Relaxed structures: CdZnSe2

In CdZnSe2, every Se atom was replaced by S or Te. Each began in the structure of CdZnSe2, and the atoms and the lattice relaxed within its symmetry.

CdZnS2 (R3m), held on the lattice of CdZnSe2, relaxed in PBE (GPAW):
{"group": "R3m", "cell": {"a": 4.204, "c": 20.744}, "sites": [["Cd", "3a", 0, 0, 0.0003], ["S", "3a", 0, 0, 0.1298], ["S", "3a", 0, 0, 0.6189], ["Zn", "3a", 0, 0, 0.501]]}
